NaAlS2 (R3m)

NaAlS2 was derived from NaScS2 (R3m) by replacing Sc by Al.

How was it computed?
r2SCAN: meta-GGA DFT (VASP), gave the structure
HSE06: hybrid DFT (VASP), at the r2SCAN geometry

Computing times, on virtual CPUs of a shared Intel Xeon server
Method | k-points | One run
r2SCAN (VASP) | 9×9×9 | 55 s on 1 CPU
MS2 (VASP) | 9×9×9 | 96 s on 1 CPU
M11-L (VASP) | 9×9×9 | 7 min on 1 CPU
M06-SX (VASP) | 5×5×5 | 2.8 min on 2 CPUs
HSE06 (VASP) | 5×5×5 | 2.1 min on 2 CPUs
RPA@r2SCAN (VASP) | n/a | 15 min on 8 CPUs
One run is the wall time to compute the 4-atom cell from scratch, at fixed geometry with those k-points, plus any analysis of its bands, orbitals and charges, which differs between methods. The RPA's time for a cell covers about twenty starts of its program, on the primitive cell and several k-meshes, which count as one run.

The formation energy's elemental references include the S8 molecule. A mobility here is the drift mobility that phonons alone allow, with no impurities, defects or alloy disorder; a Hall mobility can be 0.6 to 2 times that. It is from the Boltzmann equation at the r2SCAN geometry, with bands fitted to a separate HSE06 run and spin–orbit coupling added. The phonons and couplings are PBEsol's, as the program for them takes no meta-GGA. The phonons are adjusted to match the speeds of sound and zone-centre vibrations of r2SCAN (VASP), and PBEsol's permittivity is lowered by a rule tuned to measured ones. In tests with r2SCAN the mobility was 0.7 to 1.2 times the highest measured one for the purest crystals (Si, Ge, GaAs and InP). Across 33 crystals this ratio was typically 1.3, as it was with PBEsol, and between 0.8 and 5 in four cases out of five. A change of under about 10% can be numerical.

Where are the atoms?
The crystal is trigonal (R3m). Its primitive cell in JSON:
{"lattice_angstrom": [[-1.7679, 3.062, 0.0], [1.7679, 3.062, 0.0], [-1.7679, -1.0207, -6.6482]], "species": ["Na", "S", "S", "Al"], "fractional": [[0.9985, 0.003, 0.0045], [0.4313, 0.1374, 0.7061], [0.2308, 0.5384, 0.3075], [0.8309, 0.3382, 0.5074]]}

What does the calculation predict?
Property | r2SCAN | HSE06
Band gap (eV) | 2.98 | 3.43
Formation energy (eV/atom) | −1.372 | n/a
Volume per atom (Å³) | 17.99 | n/a
Electron mobility at 300 K (mean over directions), in cm²/(V s) | 75.8 | n/a

In r2SCAN the gap is indirect; the valence edge is mainly S p; the conduction edge is mainly Al s.

What is known of its stability?
At 0 K, r2SCAN finds no imaginary vibration at the zone centre. The RPA's numerical error is about 5 meV per atom in a crystal with a clear gap and 15 in one without, or at times three times that, so it doesn't resolve smaller differences. In RPA@r2SCAN (VASP), at the r2SCAN geometry, this crystal's formation energy from the elements is −1.526 eV/atom.